Relaxed structures: Ta5Nb3C8

In Ta5Nb3C8, every Nb atom was replaced by Hf or W. Each began in the structure of Ta5Nb3C8, and the atoms and the lattice relaxed within its symmetry.

Ta5Hf3C8 (R-3m), held on the lattice of Ta5Nb3C8, relaxed in PBEsol:
{"group": "R-3m", "cell": {"a": 3.142, "c": 61.584}, "sites": [["C", "6c", 0, 0, 0.0624], ["C", "6c", 0, 0, 0.187], ["C", "6c", 0, 0, 0.3116], ["C", "6c", 0, 0, 0.4362], ["Hf", "3a", 0, 0, 0], ["Hf", "6c", 0, 0, 0.1248], ["Ta", "3b", 0, 0, 0.5], ["Ta", "6c", 0, 0, 0.2507], ["Ta", "6c", 0, 0, 0.3754]]}
